Relaxed structures: Nb3MoRu2

Films of Nb3MoRu2 with (110) faces were cut to different thicknesses. Each has the bulk's composition, and bare surfaces. The in-plane lattice was held at the bulk's, and all atoms relaxed.

The (110) surface of Nb3MoRu2 (P4/mmm), 4.5 Å film, relaxed in r2SCAN (VASP):
12
Lattice="9.505 0 0 0 4.5085 0 0 0 15.2387" pbc="T T F"
Nb 0 2.254 6.513
Nb 3.183 2.254 6.536
Nb 6.322 2.254 6.536
Mo 4.753 0 6.615
Ru 1.543 0 6.7
Ru 7.963 0 6.7
Ru 1.543 2.254 8.539
Ru 7.963 2.254 8.539
Mo 4.753 2.254 8.624
Nb 0 0 8.726
Nb 3.183 0 8.702
Nb 6.322 0 8.702

The (110) surface of Nb3MoRu2 (P4/mmm), 4.5 Å film, relaxed in PBEsol (GPAW):
12
Lattice="9.4111 0 0 0 4.4776 0 0 0 15.2387" pbc="T T F"
Nb 0 2.239 6.516
Nb 3.151 2.239 6.547
Nb 6.26 2.239 6.547
Mo 4.706 0 6.618
Ru 1.526 0 6.704
Ru 7.885 0 6.704
Ru 1.526 2.239 8.535
Ru 7.885 2.239 8.535
Mo 4.706 2.239 8.62
Nb 0 0 8.723
Nb 3.151 0 8.691
Nb 6.26 0 8.691

The (110) surface of Nb3MoRu2 (P4/mmm), 6.7 Å film, relaxed in r2SCAN (VASP):
18
Lattice="9.505 0 0 0 4.5085 0 0 0 17.4775" pbc="T T F"
Mo 4.753 0 6.521
Nb 0 2.254 6.456
Nb 3.167 2.254 6.505
Nb 6.338 2.254 6.505
Ru 1.545 0 6.681
Ru 7.96 0 6.681
Nb 0 0 8.739
Nb 3.166 0 8.739
Nb 6.339 0 8.739
Ru 1.523 2.254 8.739
Mo 4.753 2.254 8.739
Ru 7.982 2.254 8.739
Ru 1.545 0 10.797
Ru 7.96 0 10.797
Mo 4.753 0 10.957
Nb 0 2.254 11.021
Nb 3.167 2.254 10.972
Nb 6.338 2.254 10.972

The (110) surface of Nb3MoRu2 (P4/mmm), 6.7 Å film, relaxed in PBEsol (GPAW):
18
Lattice="9.4111 0 0 0 4.4776 0 0 0 17.4775" pbc="T T F"
Mo 4.706 0 6.535
Nb 0 2.239 6.477
Nb 3.14 2.239 6.53
Nb 6.271 2.239 6.53
Ru 1.529 0 6.686
Ru 7.882 0 6.686
Nb 0 0 8.739
Nb 3.133 0 8.739
Nb 6.278 0 8.739
Ru 1.508 2.239 8.739
Mo 4.706 2.239 8.739
Ru 7.904 2.239 8.739
Ru 1.529 0 10.791
Ru 7.882 0 10.791
Mo 4.706 0 10.942
Nb 3.14 2.239 10.948
Nb 6.271 2.239 10.948
Nb 0 2.239 11.001

The (110) surface of Nb3MoRu2 (P4/mmm), 9.0 Å film, relaxed in r2SCAN (VASP):
24
Lattice="9.505 0 0 0 4.5085 0 0 0 19.7162" pbc="T T F"
Nb 0 2.254 6.448
Mo 4.753 0 6.514
Nb 3.178 2.254 6.496
Nb 6.327 2.254 6.496
Ru 1.528 0 6.695
Ru 7.977 0 6.695
Nb 0 0 8.713
Nb 3.182 0 8.696
Nb 6.323 0 8.696
Ru 1.536 2.254 8.74
Mo 4.753 2.254 8.703
Ru 7.969 2.254 8.74
Ru 1.536 0 10.976
Mo 4.753 0 11.013
Ru 7.969 0 10.976
Nb 0 2.254 11.003
Nb 3.182 2.254 11.02
Nb 6.323 2.254 11.02
Ru 1.528 2.254 13.021
Ru 7.977 2.254 13.021
Nb 3.178 0 13.22
Nb 6.327 0 13.22
Mo 4.753 2.254 13.202
Nb 0 0 13.268

The (110) surface of Nb3MoRu2 (P4/mmm), 9.0 Å film, relaxed in PBEsol (GPAW):
24
Lattice="9.4111 0 0 0 4.4776 0 0 0 19.7162" pbc="T T F"
Mo 4.706 0 6.538
Nb 0 2.239 6.472
Nb 3.147 2.239 6.53
Nb 6.264 2.239 6.53
Ru 1.515 0 6.708
Ru 7.896 0 6.708
Nb 0 0 8.721
Nb 3.15 0 8.711
Nb 6.262 0 8.711
Ru 1.52 2.239 8.744
Mo 4.706 2.239 8.715
Ru 7.891 2.239 8.744
Ru 1.52 0 10.972
Mo 4.706 0 11.001
Ru 7.891 0 10.972
Nb 0 2.239 10.995
Nb 3.15 2.239 11.005
Nb 6.262 2.239 11.005
Ru 1.515 2.239 13.009
Ru 7.896 2.239 13.009
Nb 0 0 13.245
Nb 3.147 0 13.186
Nb 6.264 0 13.186
Mo 4.706 2.239 13.179
